Crystal record: MgZn2SeTe2 (Cm)

This crystal was modelled from PbCd2SeTe2 (Cm; itself made from CdTe by substitution) by replacing Cd by Zn, then replacing Pb by Mg.

Method
The geometry is from r2SCAN (our DFT code, 500 eV cutoff) under symmetry constraints. Single-point runs followed with the hybrid HSE06@PBE (GPAW). Values from PBEsol (our DFT code) follow a separate relaxation.

Computing times, on virtual CPUs of a shared Intel Xeon (Granite Rapids) server
Method | k-points | One run
r2SCAN (our DFT code) | 5×5×2 | 3 min on 2 CPUs
r2SCAN (VASP) | 5×5×2 | not given
PBEsol (our DFT code) | 5×5×2 | 1.9 min on 2 CPUs
SCAN (VASP) | 5×5×2 | not given
HSE06@PBE (GPAW) | 3×3×1 | not given
One run is the wall time to compute the 12-atom cell from scratch, at fixed geometry with those k-points, plus any analysis of its bands, orbitals and charges, which differs between methods.

Spin-orbit coupling is left out of the properties listed below, though the crystal holds Te.

Structure
data_MgZn2SeTe2
_symmetry_space_group_name_H-M 'Cm'
_symmetry_Int_Tables_number 8
_cell_length_a 15.895
_cell_length_b 4.294
_cell_length_c 10.236
_cell_angle_alpha 90
_cell_angle_beta 105.44
_cell_angle_gamma 90
loop_
_atom_site_label
_atom_site_fract_x
_atom_site_fract_y
_atom_site_fract_z
Se1 0.5072 0 0.148
Se2 0.1832 0 0.4925
Zn1 0.7737 0 0.5476
Zn2 0.3928 0 0.2715
Zn3 0.4488 0 0.8939
Zn4 0.0617 0 0.6046
Te1 0.2341 0 0.1133
Te2 0.8525 0 0.8129
Te3 0.9054 0 0.4268
Te4 0.568 0 0.7554
Mg1 0.0978 0 0.2359
Mg2 0.7248 0 0.9475

Properties
Band gap (eV): r2SCAN gives 1.47, HSE06@PBE gives 1.76, PBEsol gives 0.93
Formation energy (eV/atom): r2SCAN gives −0.798, PBEsol gives −0.608
Volume per atom (Å³): r2SCAN gives 28.06, PBEsol gives 27.52
Bulk modulus (GPa): PBEsol gives 47
Harmonic-mean electron mass (m_e): r2SCAN gives 0.166
Harmonic-mean hole mass (m_e): r2SCAN gives 0.36

In r2SCAN the gap is direct; the valence edge is mainly Te p.

Stability
At 0 K, PBEsol finds no imaginary vibration at the zone centre.